Relaxed structures: Fe4InAlB4

In Fe4InAlB4, every Fe atom was replaced by Mn or Co. Each began in the structure of Fe4InAlB4, and the atoms and the lattice relaxed within its symmetry.

Fe4InAlB4 (Cmmm), spin-polarized, not the ground state, relaxed in PBEsol (VASP):
{"group": "Cmmm", "cell": {"a": 2.906, "b": 11.616, "c": 5.666}, "sites": [["Al", "2d", 0, 0, 0.5], ["B", "4i", 0, 0.2109, 0], ["B", "4j", 0, 0.206, 0.5], ["Fe", "8n", 0, 0.3448, 0.2563], ["In", "2a", 0, 0, 0]]}

Co4InAlB4 (Cmmm), relaxed in PBEsol (VASP):
{"group": "Cmmm", "cell": {"a": 2.976, "b": 11.347, "c": 5.614}, "sites": [["Al", "2d", 0, 0, 0.5], ["B", "4i", 0, 0.213, 0], ["B", "4j", 0, 0.2048, 0.5], ["Co", "8n", 0, 0.3438, 0.2618], ["In", "2a", 0, 0, 0]]}
